Relaxed structures: Pb2FeTaO6

Films of Pb2FeTaO6 with (100) faces were cut to different thicknesses. Each has the bulk's composition, and bare surfaces. The in-plane lattice was held at the bulk's, and all atoms relaxed.

Pb2FeTaO6 (I4/m), spin-polarized, not the ground state, relaxed in HSE06:
{"group": "I4/m", "cell": {"a": 5.629, "c": 8.035}, "sites": [["Fe", "2b", 0, 0, 0.5], ["O", "4e", 0, 0, 0.2471], ["O", "8h", 0.2161, 0.7213, 0], ["Pb", "4d", 0, 0.5, 0.25], ["Ta", "2a", 0, 0, 0]]}

The (100) surface of Pb2FeTaO6 (I4/m), 5.6 Å film, spin-polarized, not the ground state, relaxed in HSE06:
20
Lattice="8.0325 0 0 0 5.6281 0 0 0 18.2022" pbc="T T F"
Pb 1.991 5.62 6.94
Pb 6.042 5.62 6.94
O 4.016 1.397 7.51
O 0 4.373 7.639
O 0 1.263 7.757
O 4.016 4.391 7.76
Fe 0 2.88 8.704
Ta 4.016 2.763 8.76
O 1.962 0.008 9.146
O 6.07 0.008 9.146
O 2.054 2.806 9.056
O 5.979 2.806 9.056
Ta 0 0.051 9.442
Fe 4.016 5.563 9.498
O 4.016 1.551 10.445
O 0 4.052 10.442
O 4.016 4.069 10.563
O 0 1.417 10.692
Pb 2.026 2.822 11.262
Pb 6.007 2.822 11.262

The (100) surface of Pb2FeTaO6 (I4/m), 5.6 Å film, spin-polarized, not the ground state, relaxed in PBEsol:
20
Lattice="8.0452 0 0 0 5.6031 0 0 0 18.2022" pbc="T T F"
Pb 2.012 0.027 6.97
Pb 6.033 0.027 6.97
O 4.023 1.516 7.307
O 0 4.356 7.565
O 0 1.248 7.806
O 4.023 4.452 7.808
Fe 0 2.91 8.641
Ta 4.023 2.73 8.7
O 2.067 2.789 9
O 5.978 2.789 9
O 1.956 0.013 9.202
O 6.089 0.013 9.202
Ta 0 0.071 9.502
Fe 4.023 5.495 9.561
O 4.023 1.554 10.396
O 0 3.953 10.394
O 4.023 4.048 10.637
O 0 1.286 10.895
Pb 2.01 2.774 11.232
Pb 6.035 2.774 11.232

The (100) surface of Pb2FeTaO6 (I4/m), 5.6 Å film, spin-polarized, not the ground state, relaxed in r2SCAN:
20
Lattice="8.0529 0 0 0 5.6309 0 0 0 18.2022" pbc="T T F"
Pb 2.002 5.629 6.941
Pb 6.051 5.629 6.941
O 4.026 1.447 7.427
O 0 4.373 7.604
O 0 1.259 7.775
O 4.026 4.425 7.781
Ta 4.026 2.753 8.733
Fe 0 2.898 8.676
O 2.064 2.805 9.039
O 5.989 2.805 9.039
O 1.963 0.01 9.163
O 6.09 0.01 9.163
Ta 0 0.062 9.469
Fe 4.026 5.548 9.526
O 4.026 1.556 10.427
O 0 4.022 10.421
O 4.026 4.073 10.598
O 0 1.368 10.776
Pb 2.024 2.817 11.261
Pb 6.028 2.817 11.261

The (100) surface of Pb2FeTaO6 (I4/m), 8.4 Å film, spin-polarized, not the ground state, relaxed in HSE06:
30
Lattice="8.0325 0 0 0 5.6281 0 0 0 21.0037" pbc="T T F"
O 4.016 1.484 6.488
O 0 4.352 6.701
Pb 1.91 5.442 7.455
Pb 6.123 5.442 7.455
O 2.045 2.954 7.829
O 5.988 2.954 7.829
Ta 4.016 2.648 7.86
Fe 0 2.923 7.851
O 4.016 4.552 8.683
O 0 1.044 8.75
O 4.016 1.629 9.411
O 0 3.933 9.506
Ta 0 0 10.502
O 1.969 0 10.502
Fe 4.016 0 10.502
O 6.063 0 10.502
Pb 1.974 2.814 10.502
Pb 6.058 2.814 10.502
O 0 1.696 11.498
O 4.016 3.999 11.593
O 4.016 1.076 12.32
O 0 4.584 12.253
Ta 4.016 2.98 13.144
Fe 0 2.705 13.152
O 2.045 2.675 13.175
O 5.988 2.675 13.175
Pb 1.91 0.187 13.549
Pb 6.123 0.187 13.549
O 0 1.277 14.303
O 4.016 4.144 14.516

The (100) surface of Pb2FeTaO6 (I4/m), 8.4 Å film, spin-polarized, not the ground state, relaxed in PBEsol:
30
Lattice="8.0452 0 0 0 5.6031 0 0 0 21.0037" pbc="T T F"
O 4.023 1.269 6.614
O 0 4.302 6.705
Pb 1.953 5.452 7.551
Pb 6.092 5.452 7.551
Fe 0 2.904 7.815
O 2.06 2.887 7.804
O 5.986 2.887 7.804
Ta 4.023 2.604 7.874
O 4.023 4.539 8.641
O 0 1.091 8.793
O 4.023 1.659 9.47
O 0 3.927 9.464
Ta 0 0 10.502
O 1.984 0 10.502
Fe 4.023 0 10.502
O 6.061 0 10.502
Pb 1.94 2.802 10.502
Pb 6.105 2.802 10.502
O 0 1.676 11.54
O 4.023 3.944 11.533
O 0 4.512 12.21
O 4.023 1.064 12.363
Ta 4.023 2.999 13.13
Fe 0 2.699 13.189
O 2.06 2.716 13.199
O 5.986 2.716 13.199
Pb 1.953 0.151 13.453
Pb 6.092 0.151 13.453
O 0 1.301 14.299
O 4.023 4.334 14.389

The (100) surface of Pb2FeTaO6 (I4/m), 8.4 Å film, spin-polarized, not the ground state, relaxed in r2SCAN:
30
Lattice="8.0529 0 0 0 5.6309 0 0 0 21.0037" pbc="T T F"
O 4.026 1.42 6.526
O 0 4.371 6.697
Pb 1.924 5.473 7.487
Pb 6.129 5.473 7.487
Fe 0 2.936 7.829
O 2.057 2.952 7.817
O 5.996 2.952 7.817
Ta 4.026 2.646 7.86
O 4.026 4.565 8.694
O 0 1.056 8.761
O 4.026 1.646 9.424
O 0 3.937 9.493
Ta 0 0 10.502
O 1.977 0 10.502
Fe 4.026 0 10.502
O 6.076 0 10.502
Pb 1.969 2.815 10.502
Pb 6.083 2.815 10.502
O 0 1.694 11.51
O 4.026 3.985 11.58
O 0 4.574 12.243
O 4.026 1.066 12.31
Ta 4.026 2.985 13.144
Fe 0 2.695 13.175
O 2.057 2.679 13.187
O 5.996 2.679 13.187
Pb 1.924 0.158 13.517
Pb 6.129 0.158 13.517
O 0 1.26 14.306
O 4.026 4.211 14.477

The (100) surface of Pb2FeTaO6 (I4/m), 11.2 Å film, spin-polarized, not the ground state, relaxed in HSE06:
40
Lattice="8.0325 0 0 0 5.6281 0 0 0 23.8052" pbc="T T F"
O 4.016 1.142 6.509
O 0 3.67 6.526
Pb 1.852 4.873 7.172
Pb 6.181 4.873 7.172
Fe 0 2.38 7.843
Ta 4.016 2.214 7.934
O 2.052 2.56 7.957
O 5.98 2.56 7.957
O 0 0.463 8.377
O 4.016 4.207 8.422
O 0 3.42 9.446
O 4.016 1.292 9.549
Fe 4.016 5.11 10.092
O 1.965 5.153 10.171
O 6.067 5.153 10.171
Ta 0 5.308 10.257
Pb 1.894 2.676 10.653
Pb 6.139 2.676 10.653
O 0 1.286 11.219
O 4.016 4.229 11.83
O 0 4.213 11.975
O 4.016 1.528 12.587
Pb 2.122 0.138 13.152
Pb 5.91 0.138 13.152
Ta 4.016 3.134 13.548
O 2.051 3.289 13.635
O 5.981 3.289 13.635
Fe 0 3.332 13.713
O 0 1.522 14.256
O 4.016 5.023 14.359
O 4.016 2.351 15.429
O 0 4.235 15.383
O 1.964 0.254 15.848
O 6.068 0.254 15.848
Ta 0 0.6 15.871
Fe 4.016 0.434 15.962
Pb 2.165 3.569 16.633
Pb 5.868 3.569 16.633
O 0 1.672 17.296
O 4.016 4.772 17.279

The (100) surface of Pb2FeTaO6 (I4/m), 11.2 Å film, spin-polarized, not the ground state, relaxed in PBEsol:
40
Lattice="8.0452 0 0 0 5.6031 0 0 0 23.8052" pbc="T T F"
O 4.023 1.086 6.632
O 0 4.103 6.606
Pb 1.904 5.224 7.414
Pb 6.141 5.224 7.414
Fe 0 2.743 7.821
O 2.089 2.793 7.799
O 5.956 2.793 7.799
Ta 4.023 2.402 7.899
O 0 0.889 8.633
O 4.023 4.38 8.654
O 0 3.765 9.435
O 4.023 1.505 9.512
Fe 4.023 5.321 10.287
O 1.983 5.455 10.426
O 6.062 5.455 10.426
Ta 0 5.556 10.385
Pb 1.944 2.781 10.653
Pb 6.101 2.781 10.653
O 0 1.53 11.494
O 4.023 4.03 11.744
O 0 4.375 12.061
O 4.023 1.272 12.312
Pb 2.078 0.021 13.152
Pb 5.967 0.021 13.152
Ta 4.023 2.848 13.421
O 2.039 2.95 13.38
O 6.006 2.95 13.38
Fe 0 3.083 13.518
O 0 1.296 14.293
O 4.023 4.639 14.371
O 4.023 1.913 15.173
O 0 4.025 15.151
Ta 0 0.4 15.906
O 1.934 0.008 16.007
O 6.112 0.008 16.007
Fe 4.023 0.059 15.984
Pb 2.119 3.18 16.391
Pb 5.926 3.18 16.391
O 0 1.715 17.173
O 4.023 4.301 17.199

The (100) surface of Pb2FeTaO6 (I4/m), 11.2 Å film, spin-polarized, not the ground state, relaxed in r2SCAN:
40
Lattice="8.0529 0 0 0 5.6309 0 0 0 23.8052" pbc="T T F"
O 4.026 1.139 6.521
O 0 3.728 6.557
Pb 1.86 4.95 7.233
Pb 6.193 4.95 7.233
Fe 0 2.421 7.848
Ta 4.026 2.236 7.937
O 2.06 2.571 7.98
O 5.993 2.571 7.98
O 0 0.505 8.407
O 4.026 4.237 8.423
O 0 3.447 9.461
O 4.026 1.312 9.557
Fe 4.026 5.127 10.102
O 1.972 5.19 10.164
O 6.08 5.19 10.164
Ta 0 5.331 10.283
Pb 1.913 2.664 10.634
Pb 6.14 2.664 10.634
O 0 1.313 11.255
O 4.026 4.195 11.805
O 0 4.251 12
O 4.026 1.502 12.551
Pb 2.114 0.151 13.172
Pb 5.939 0.151 13.172
Ta 4.026 3.116 13.522
O 2.054 3.256 13.641
O 5.999 3.256 13.641
Fe 0 3.319 13.703
O 0 1.503 14.248
O 4.026 5 14.344
O 4.026 2.311 15.398
O 0 4.209 15.382
O 1.966 0.244 15.825
O 6.087 0.244 15.825
Ta 0 0.579 15.869
Fe 4.026 0.395 15.957
Pb 2.167 3.496 16.572
Pb 5.886 3.496 16.572
O 4.026 4.718 17.248
O 0 1.676 17.284
